Relaxed structures: VMoPt4

In VMoPt4, every V atom was replaced by Ti or Ta. Each began in the structure of VMoPt4, and the atoms and the lattice relaxed within its symmetry.

TiMoPt4 (Pmmm), relaxed in PBEsol (VASP):
{"group": "Pmmm", "cell": {"a": 2.766, "b": 3.858, "c": 8.372}, "sites": [["Mo", "1h", 0.5, 0.5, 0.5], ["Pt", "2q", 0, 0, 0.3376], ["Pt", "2t", 0.5, 0.5, 0.1629], ["Ti", "1a", 0, 0, 0]]}

TaMoPt4 (Pmmm), relaxed in PBEsol (VASP):
{"group": "Pmmm", "cell": {"a": 2.774, "b": 3.933, "c": 8.361}, "sites": [["Mo", "1h", 0.5, 0.5, 0.5], ["Pt", "2q", 0, 0, 0.3385], ["Pt", "2t", 0.5, 0.5, 0.1659], ["Ta", "1a", 0, 0, 0]]}

TaMoPt4 (Pmmm), held on the lattice of VMoPt4, relaxed in r2SCAN (VASP):
{"group": "Pmmm", "cell": {"a": 2.743, "b": 3.895, "c": 8.317}, "sites": [["Mo", "1h", 0.5, 0.5, 0.5], ["Pt", "2q", 0, 0, 0.3383], ["Pt", "2t", 0.5, 0.5, 0.166], ["Ta", "1a", 0, 0, 0]]}

TaMoPt4 (Pmmm), held on the lattice of VMoPt4, relaxed in PBEsol (VASP):
{"group": "Pmmm", "cell": {"a": 2.727, "b": 3.87, "c": 8.26}, "sites": [["Mo", "1h", 0.5, 0.5, 0.5], ["Pt", "2q", 0, 0, 0.3382], ["Pt", "2t", 0.5, 0.5, 0.1662], ["Ta", "1a", 0, 0, 0]]}
